Fe2Ir (Cmcm)

The starting structure is a calculated one from the Alexandria database (agm003197265).

Structure relaxed by PBEsol in the program Quantum ESPRESSO. Also run on that structure: r2SCAN (VASP). Relaxed separately: the machine-learned potential MACE-MPA-0.

Computing times, on virtual CPUs of a shared AMD EPYC server
Method | k-points | One run
PBEsol (Quantum ESPRESSO) | 15×10×15 | 14 min on 16 CPUs
r2SCAN (VASP) | 15×10×15 | not given
MACE-MPA-0 | n/a | under 1 s on 1 CPU
One run is the wall time to compute the 6-atom cell from scratch, at fixed geometry with those k-points, plus any analysis of its bands, orbitals and charges, which differs between methods.

The density of states is a broadened average over interpolated bands, and can be 20% or more from the value at the Fermi level itself. Bulk Fe2Ir was computed with parallel spins. At its relaxed geometry under PBEsol, one antiparallel start ends about 40 meV per magnetic atom lower, so the moment, gap and stability given are not the ground state's.

The crystal is orthorhombic, Cmcm (No. 63), with a = 2.582 Å, b = 13.158 Å, c = 4.009 Å. Its sites are Fe 4c (0, 0.0555, 3/4), 4c (0, 0.2767, 1/4); Ir 4c (0, 0.6117, 1/4).

Property | Method and value
Formation energy (eV/atom) | PBEsol gives −0.036, MACE-MPA-0 gives 0.024
Spin moment per atom (μB) | PBEsol gives 0.00, r2SCAN gives 1.75
Volume per atom (Å³) | PBEsol gives 11.35, MACE-MPA-0 gives 12.86
Bulk modulus (GPa) | MACE-MPA-0 gives 122
Density of states at E_F (states/eV per atom) | PBEsol gives 1.22, r2SCAN gives 1.51

It has no band gap in PBEsol, and the states at the Fermi level are mainly Fe d.

At 0 K, MACE-MPA-0 finds no imaginary vibration in a supercell of 48 atoms.